Crystal record: SrCaCo4O8 (Imm2)

The starting structure is that of BaCaGa4O8 (Imm2), with Ga replaced by Co, and Ba replaced by Sr.

VASP relaxed the atoms and the lattice in PBE+U, with PBE PAW potentials (O, Ca_pv, Co, Sr_sv), a 520 eV cutoff, Gaussian smearing of 0.05 eV, U = 3.32 eV on Co d and 5×3×3 k-points along the computed cell's own vectors. r2SCAN was run once at that geometry, with no U, from the same starting spins. The spins are collinear and spin–orbit coupling is left out, so no moment has an orbital part. An atom's moment is the part within a sphere round it, so the atoms' moments needn't add up to the cell's. In a test, such moments on V to Ni lay typically 0.2 to 0.4 μB from measured ordered moments. In a test, a search of spin orders like the one below ended with antiparallel spins for three in four known antiferromagnets, and with parallel ones for seven in eight ferromagnets.

Computing times, on virtual CPUs of a shared server
Method | k-points | Work | Runs | Total CPU time
PBE+U (VASP) | 5×3×3 | 1 cell of 28 atoms, relaxed | 27 | 29 h
r2SCAN (VASP) | 5×3×3 | 1 cell of 28 atoms, fixed geometry | 1 | 56 min
A total includes any relaxation, mostly from another method's geometry, and further runs for band edges, spin states, other properties or references, whose cells and meshes can differ.

The PBE+U formation energy is against the pure elements, each relaxed by the same method but with no U on Co. It includes the fitted corrections of Wang et al. (2021) that the Materials Project uses: −0.687 eV for each O and −1.638 eV for each Co. In a test on known compounds, such values lay typically 0.05 eV per atom from measured enthalpies, and over 0.18 in one case of ten. It doesn't show whether the crystal is stable against other compounds.

The crystal is orthorhombic (Imm2). Its 28-atom cell in POSCAR format:
SrCaCo4O8
1.0
0 0 -5.1271
8.0584 0 0
0 -9.2697 0
O Ca Co Sr
16 2 8 2
Direct
0.8988 0.2797 0.8431
0.3988 0.2203 0.6569
0.9285 0.3186 0.5
0.4285 0.1814 0
0.3988 0.7797 0.6569
0.8988 0.7203 0.8431
0.9156 0 0.6671
0.9156 0 0.3329
0.3988 0.7797 0.3431
0.8988 0.7203 0.1569
0.4285 0.8186 0
0.9285 0.6814 0.5
0.8988 0.2797 0.1569
0.3988 0.2203 0.3431
0.4156 0.5 0.1671
0.4156 0.5 0.8329
0.5618 0 0.5
0.0618 0.5 0
0.0339 0.2155 0.3328
0.0339 0.2155 0.6672
0.5339 0.2845 0.1672
0.5339 0.2845 0.8328
0.5339 0.7155 0.8328
0.5339 0.7155 0.1672
0.0339 0.7845 0.6672
0.0339 0.7845 0.3328
0.9998 0 0
0.4998 0.5 0.5

Spin moments in μB, in the same order of atoms:
PBE+U: −0.02 0.02 0.00 0.00 −0.02 0.02 0.00 0.00 0.02 −0.02 0.00 0.00 0.02 −0.02 0.00 0.00 0.00 0.00 2.86 −2.86 −2.86 2.86 −2.86 2.86 2.86 −2.86 0.00 0.00
r2SCAN: −0.02 0.02 0.00 0.00 −0.02 0.02 0.00 0.00 0.02 −0.02 0.00 0.00 0.02 −0.02 0.00 0.00 0.00 0.00 2.76 −2.76 −2.76 2.76 −2.76 2.76 2.76 −2.76 0.00 0.00

Net spin moment of the 28-atom cell: PBE+U gives 0.00 μB, r2SCAN gives 0.00 μB
Formation energy: PBE+U gives −1.869 eV/atom
Volume: PBE+U gives 13.68 Å³ per atom

In PBE+U the state given has antiparallel spins that cancel, and a gap at the computed k-points. Its spins started with sizes of 4 μB on Co. The cell was doubled to hold this order. The crystal was first relaxed from a start with parallel spins, and two other patterns of signs were then tried at that geometry. The lower lay 243 meV per atom of Co below the first state, so it was relaxed in its turn and is the one given. The first had parallel spins, with a net moment of 32.00 μB for this cell. An order that wasn't tried may lie lower. The relaxation kept the symmetry of the atoms and their starting spins. Any distortions of under 0.02 Å were then averaged out.